Relaxed structures: MgNb2Ir3

Films of MgNb2Ir3 were cut with (110) or (101) faces. Each has the bulk's composition, and bare surfaces. Indices refer to the conventional cell of the ordered crystal (P4/mmm). On the tetragonal axes of the simpler crystal in which Mg and Nb aren't told apart, (110) is of the type {110} and (101) is of the type {301}. The in-plane lattice was held at the bulk's, and all atoms relaxed.

The (110) surface of MgNb2Ir3 (P4/mmm), 8.3 Å film, relaxed in r2SCAN:
24
Lattice="10.7757 0 0 0 4.173 0 0 0 19.1974" pbc="T T F"
Mg 0 2.086 6.145
Nb 3.494 2.086 6.262
Nb 7.282 2.086 6.262
Ir 2.013 0 6.457
Ir 8.762 0 6.457
Ir 5.388 0 6.707
Mg 0 0 8.469
Nb 3.523 0 8.488
Nb 7.253 0 8.488
Ir 1.914 2.086 8.51
Ir 8.862 2.086 8.51
Ir 5.388 2.086 8.612
Ir 5.388 0 10.585
Ir 1.914 0 10.687
Ir 8.862 0 10.687
Mg 0 2.086 10.729
Nb 3.523 2.086 10.709
Nb 7.253 2.086 10.709
Ir 5.388 2.086 12.491
Ir 2.013 2.086 12.741
Ir 8.762 2.086 12.741
Nb 3.494 0 12.936
Nb 7.282 0 12.936
Mg 0 0 13.052

The (110) surface of MgNb2Ir3 (P4/mmm), 8.3 Å film, relaxed in PBEsol:
24
Lattice="10.878 0 0 0 4.1206 0 0 0 19.1974" pbc="T T F"
Mg 0 2.06 6.17
Nb 3.542 2.06 6.362
Nb 7.336 2.06 6.362
Ir 2.022 0 6.505
Ir 8.856 0 6.505
Ir 5.439 0 6.732
Mg 0 0 8.479
Nb 3.556 0 8.536
Nb 7.322 0 8.536
Ir 1.893 2.06 8.528
Ir 8.985 2.06 8.528
Ir 5.439 2.06 8.611
Ir 5.439 0 10.587
Ir 1.893 0 10.67
Ir 8.985 0 10.67
Mg 0 2.06 10.719
Nb 3.556 2.06 10.662
Nb 7.322 2.06 10.662
Ir 5.439 2.06 12.465
Ir 2.022 2.06 12.692
Ir 8.856 2.06 12.692
Nb 3.542 0 12.835
Nb 7.336 0 12.835
Mg 0 0 13.027

The (101) surface of MgNb2Ir3 (P4/mmm), 11.3 Å film, relaxed in r2SCAN:
24
Lattice="11.1724 0 0 0 2.9507 0 0 0 23.3464" pbc="T T F"
Ir 1.54 1.475 6.525
Nb 6.996 0 6.777
Mg 10.563 0 7.334
Ir 4.855 1.475 7.461
Nb 2.704 0 8.179
Ir 8.469 1.475 8.344
Nb 6.249 0 9.269
Ir 0.794 1.475 9.379
Mg 9.775 0 10.225
Ir 3.862 1.475 10.215
Ir 7.64 1.475 11.163
Nb 1.837 0 11.428
Nb 5.542 0 11.918
Ir 10.911 1.475 12.184
Mg 8.776 0 13.121
Ir 3.517 1.475 13.132
Ir 6.585 1.475 13.967
Nb 1.13 0 14.077
Ir 10.083 1.475 15.002
Nb 4.675 0 15.168
Ir 2.524 1.475 15.885
Mg 7.989 0 16.012
Nb 0.383 0 16.57
Ir 5.839 1.475 16.821

The (101) surface of MgNb2Ir3 (P4/mmm), 11.3 Å film, relaxed in PBEsol:
24
Lattice="11.2615 0 0 0 2.9137 0 0 0 23.3464" pbc="T T F"
Ir 1.502 1.457 6.63
Nb 6.961 0 6.8
Mg 10.55 0 7.315
Ir 4.833 1.457 7.553
Nb 2.686 0 8.294
Ir 8.453 1.457 8.367
Nb 6.283 0 9.327
Ir 0.683 1.457 9.359
Mg 9.791 0 10.228
Ir 3.975 1.457 10.275
Ir 7.688 1.457 11.199
Nb 1.835 0 11.349
Nb 5.603 0 11.998
Ir 11.011 1.457 12.148
Mg 8.908 0 13.118
Ir 3.463 1.457 13.071
Nb 1.154 0 14.019
Ir 6.755 1.457 13.987
Ir 10.247 1.457 14.979
Nb 4.752 0 15.053
Ir 2.605 1.457 15.794
Mg 8.149 0 16.032
Nb 0.477 0 16.547
Ir 5.936 1.457 16.717
